Relaxed structures: BiTe2Br4

Sheets with different numbers of layers were taken from layered BiTe2Br4, stacked as in the bulk. Each sheet stands free in vacuum, and its atoms and in-plane lattice relaxed.

BiTe2Br4 (P-1), relaxed in HSE06+D3 (VASP):
{"group": "P-1", "cell": {"a": 7.337, "b": 7.816, "c": 9.182, "alpha": 92.43, "beta": 102.52, "gamma": 93.52}, "sites": [["Bi", "2i", 0.2143, 0.4121, 0.3854], ["Br", "2i", 0.0461, 0.0817, 0.3135], ["Br", "2i", 0.121, 0.4356, 0.7025], ["Br", "2i", 0.2945, 0.4221, 0.116], ["Br", "2i", 0.4359, 0.7487, 0.4614], ["Te", "2i", 0.2791, 0.867, 0.0132], ["Te", "2i", 0.3863, 0.0441, 0.8007]]}

BiTe2Br4 (P-1), relaxed in rVV10 (our DFT code):
{"group": "P-1", "cell": {"a": 7.234, "b": 7.61, "c": 9.312, "alpha": 93.99, "beta": 101.88, "gamma": 93.33}, "sites": [["Bi", "2i", 0.2135, 0.4032, 0.3835], ["Br", "2i", 0.0561, 0.049, 0.3203], ["Br", "2i", 0.1428, 0.4488, 0.7037], ["Br", "2i", 0.2858, 0.419, 0.1068], ["Br", "2i", 0.4305, 0.7568, 0.4695], ["Te", "2i", 0.2609, 0.8654, 0.0059], ["Te", "2i", 0.3909, 0.0539, 0.8014]]}

BiTe2Br4 (P-1), relaxed in r2SCAN+rVV10 (our DFT code):
{"group": "P-1", "cell": {"a": 7.18, "b": 7.681, "c": 9.167, "alpha": 93.24, "beta": 102.18, "gamma": 93.1}, "sites": [["Bi", "2i", 0.2157, 0.407, 0.3855], ["Br", "2i", 0.0557, 0.0659, 0.3216], ["Br", "2i", 0.1337, 0.4452, 0.7054], ["Br", "2i", 0.2968, 0.4147, 0.1131], ["Br", "2i", 0.4287, 0.7533, 0.4626], ["Te", "2i", 0.2678, 0.8679, 0.0115], ["Te", "2i", 0.3876, 0.0454, 0.7998]]}

A sheet of BiTe2Br4 (P-1), 1 layer, relaxed in HSE06+D3 (VASP):
14
Lattice="11.5192 -0.4515 0 -1.7263 7.2236 0 0 0 16.7888" pbc="T T F"
Br 2.279 1.86 6.401
Br 5.972 3.055 6.728
Br 7.544 6.563 6.746
Br 3.114 6.227 6.842
Te 9.377 2.52 7.126
Te -1.255 5.404 7.94
Bi 4.213 1.331 8.161
Bi 5.579 5.441 8.627
Te 11.048 1.368 8.849
Te 0.416 4.252 9.663
Br 6.678 0.545 9.947
Br 2.249 0.209 10.043
Br 3.821 3.717 10.06
Br 7.513 4.912 10.388

A sheet of BiTe2Br4 (P-1), 1 layer, relaxed in rVV10 (our DFT code):
14
Lattice="11.4181 -0.2242 0 -1.5773 7.0149 0 0 0 16.7888" pbc="T T F"
Br 2.098 1.858 6.443
Br 7.553 6.486 6.531
Br 5.908 3.059 6.602
Br 3.146 5.978 6.896
Te 9.351 2.629 7.061
Te -1.026 5.345 7.773
Bi 4.141 1.392 8.203
Bi 5.7 5.399 8.586
Te 10.867 1.446 9.016
Te 0.49 4.162 9.728
Br 6.695 0.813 9.893
Br 3.933 3.732 10.187
Br 2.287 0.305 10.258
Br 7.743 4.932 10.346

A sheet of BiTe2Br4 (P-1), 1 layer, relaxed in r2SCAN+D3(BJ) (our DFT code):
14
Lattice="11.4202 -0.2201 0 -1.5755 6.9925 0 0 0 16.7888" pbc="T T F"
Br 2.153 1.895 6.483
Br 7.59 6.49 6.617
Br 5.9 3.027 6.657
Br 3.16 6.02 6.899
Te 9.407 2.7 7.027
Te -0.959 5.311 7.839
Bi 4.151 1.393 8.211
Bi 5.694 5.379 8.578
Te 10.804 1.461 8.95
Te 0.437 4.073 9.762
Br 6.685 0.752 9.89
Br 3.944 3.745 10.132
Br 2.255 0.282 10.172
Br 7.692 4.878 10.306

A sheet of BiTe2Br4 (P-1), 1 layer, relaxed in r2SCAN+rVV10 (our DFT code):
14
Lattice="11.3742 -0.1578 0 -1.5326 6.9128 0 0 0 16.7888" pbc="T T F"
Br 2.123 1.912 6.513
Br 5.882 3.004 6.644
Br 7.592 6.461 6.595
Br 3.161 5.952 6.914
Te 9.394 2.752 7.008
Te -0.877 5.273 7.83
Bi 4.13 1.408 8.232
Bi 5.712 5.347 8.557
Te 10.718 1.482 8.959
Te 0.448 4.003 9.781
Br 6.681 0.803 9.875
Br 3.959 3.751 10.145
Br 2.25 0.295 10.194
Br 7.718 4.843 10.276

A sheet of BiTe2Br4 (P-1), 2 layers, relaxed in HSE06+D3 (VASP):
28
Lattice="11.4291 -0.1856 0 -1.5584 7.2124 0 0 0 22.8589" pbc="T T F"
Br 2.151 2.104 6.45
Br 6.029 3.26 6.6
Br 3.271 6.434 6.631
Br 7.596 6.868 6.794
Te 9.756 2.829 7.11
Te -0.561 5.383 7.826
Bi 4.197 1.519 8.043
Bi 5.679 5.584 8.37
Te 10.417 1.802 9.462
Br 6.663 0.711 9.813
Br 2.471 0.184 9.887
Br 3.887 3.855 9.976
Te 0.232 4.309 10.121
Br 7.56 4.94 10.212
Br 9.251 1.47 12.647
Te 5.15 2.287 12.738
Br 1.495 2.74 12.883
Br 10.149 5.699 13.046
Br 2.911 6.411 12.972
Te 6.394 4.608 13.397
Bi 11.132 0.826 14.489
Bi 1.185 5.077 14.816
Te 5.943 1.213 15.033
Te 7.055 3.581 15.749
Br 7.657 6.754 16.064
Br 2.111 0.162 16.228
Br -0.647 3.336 16.259
Br 3.231 4.492 16.409

A sheet of BiTe2Br4 (P-1), 2 layers, relaxed in rVV10 (our DFT code):
28
Lattice="11.4563 -0.0332 0 -1.4701 6.983 0 0 0 22.8589" pbc="T T F"
Br 1.925 2.05 6.489
Br 5.943 3.148 6.478
Br 7.628 6.704 6.555
Br 3.204 6.082 6.699
Te 9.577 2.956 7.062
Te -0.732 5.405 7.86
Bi 4.068 1.51 8.07
Bi 5.738 5.482 8.325
Te 10.409 1.756 9.371
Br 6.654 0.907 9.774
Br 3.876 3.863 10.009
Br 2.384 0.294 10.094
Te 0.25 4.157 10.094
Br 7.656 4.921 10.274
Br 9.281 1.519 12.585
Te 5.231 2.317 12.764
Br 3.097 6.18 12.765
Br 1.605 2.611 12.85
Br -1.173 5.567 13.085
Te 6.528 4.684 13.488
Bi 11.199 0.958 14.534
Bi 1.412 4.964 14.789
Te 6.212 1.069 14.999
Te 7.36 3.484 15.797
Br 2.277 0.391 16.16
Br 7.839 6.719 16.304
Br -0.463 3.326 16.381
Br 3.556 4.424 16.37

A sheet of BiTe2Br4 (P-1), 2 layers, relaxed in r2SCAN+D3(BJ) (our DFT code):
28
Lattice="11.4613 -0.0733 0 -1.4951 7.0141 0 0 0 22.8589" pbc="T T F"
Br 2.025 2.075 6.539
Br 5.949 3.184 6.555
Br 3.237 6.194 6.714
Br 7.599 6.738 6.692
Te 9.646 2.95 7.091
Te -0.644 5.369 7.876
Bi 4.122 1.521 8.097
Bi 5.716 5.492 8.364
Te 10.407 1.785 9.373
Br 6.663 0.839 9.798
Br 2.43 0.258 10.018
Br 3.888 3.859 10.004
Te 0.228 4.165 10.105
Br 7.615 4.882 10.232
Br 9.306 1.523 12.627
Te 5.232 2.314 12.754
Br 3.03 6.22 12.841
Br 1.573 2.619 12.854
Br -1.203 5.639 13.061
Te 6.515 4.62 13.486
Bi 11.206 0.913 14.495
Bi 1.338 4.958 14.762
Te 6.104 1.109 14.983
Te 7.275 3.455 15.768
Br 2.224 0.284 16.145
Br 7.827 6.681 16.167
Br -0.489 3.295 16.304
Br 3.436 4.403 16.32

A sheet of BiTe2Br4 (P-1), 2 layers, relaxed in r2SCAN+rVV10 (our DFT code):
28
Lattice="11.4521 -0.0402 0 -1.4739 6.9538 0 0 0 22.8589" pbc="T T F"
Br 2.077 2.103 6.554
Br 6.01 3.165 6.556
Br 7.657 6.712 6.681
Br 3.28 6.131 6.751
Te 9.667 2.968 7.128
Te -0.612 5.363 7.876
Bi 4.177 1.531 8.102
Bi 5.798 5.472 8.379
Te 10.52 1.797 9.375
Br 6.709 0.872 9.81
Br 2.472 0.296 10.031
Br 3.967 3.862 10.042
Te 0.323 4.165 10.089
Br 7.7 4.868 10.229
Br 9.227 1.534 12.63
Te 5.151 2.277 12.77
Br 1.507 2.581 12.817
Br 3.003 6.146 12.828
Br 10.218 5.53 13.049
Te 6.407 4.606 13.484
Bi 11.129 0.93 14.48
Bi 1.298 4.911 14.756
Te 6.087 1.079 14.983
Te 7.26 3.434 15.731
Br 2.195 0.312 16.108
Br 7.796 6.644 16.178
Br -0.536 3.278 16.303
Br 3.398 4.339 16.304
